Ca2Mg2Se3S (Amm2)

This crystal was built from CaMgS2 (Cmcm) by replacing 75% of the S by Se in an ordered pattern.

We optimised the atoms and lattice with plane-wave HSE06 in our DFT code, keeping the symmetry. We then ran the hybrid DD-r2SCANH (our DFT code) on the result. For comparison we relaxed it with r2SCAN (our DFT code) and the machine-learned potential SevenNet-0+D3(BJ).

Computing times, on virtual CPUs of a shared AMD EPYC server
Method | k-points | One run
HSE06 (our DFT code) | 6×4×6 | 70 s on 4 CPUs
r2SCAN (our DFT code) | 6×4×6 | 68 s on 1 CPU
DD-r2SCANH (our DFT code) | 3×3×3 | 76 s on 1 CPU
SevenNet-0+D3(BJ) | n/a | under 1 s on 1 CPU
One run is the wall time to compute the 8-atom cell from scratch, at fixed geometry with those k-points, plus any analysis of its bands, orbitals and charges, which differs between methods. One run of DD-r2SCANH (our DFT code) leaves out the run for its permittivity.

A machine-learned potential finds that this structure, once disturbed, distorts and gains at least 10 meV per atom. The formation energy's elemental references include the S8 molecule. DD-r2SCANH is a dielectric-dependent global hybrid on r2SCAN, whose share of exact exchange is 1/ε∞. By the cell's electronic permittivity in r2SCAN, 1/ε∞ is 20.7%.

The crystal is orthorhombic (Amm2). Its primitive cell in extended XYZ format, in Å:
8
Lattice="4.2364 0 0 0 0 5.7496 2.1182 -8.1678 0" pbc="T T T"
Mg 2.118 -1.331 4.312
Mg 4.236 -6.921 1.437
Se 4.236 -7.009 4.312
Se 4.236 -2.936 4.312
Se 2.118 -5.219 1.437
S 2.118 -1.188 1.437
Ca 2.118 -5.159 4.312
Ca 4.236 -2.907 1.437

Property | Method and value
Band gap (eV) | HSE06 gives 3.31, r2SCAN gives 3.11, DD-r2SCANH gives 4.18
Formation energy (eV/atom) | HSE06 gives −1.759, r2SCAN gives −1.852, SevenNet-0+D3(BJ) gives −1.665
Volume per atom (Å³) | HSE06 gives 24.87, r2SCAN gives 24.81, SevenNet-0+D3(BJ) gives 24.09
Harmonic-mean electron mass (m_e) | r2SCAN gives 0.334
Harmonic-mean hole mass (m_e) | r2SCAN gives 0.46

In HSE06 the gap is direct. Local-orbital LDA in the program CP2K disagrees on the harmonic-mean electron mass, giving 0.219 m_e.

At 0 K, HSE06 finds it unstable, with imaginary vibration at the zone centre (down to 135i cm⁻¹).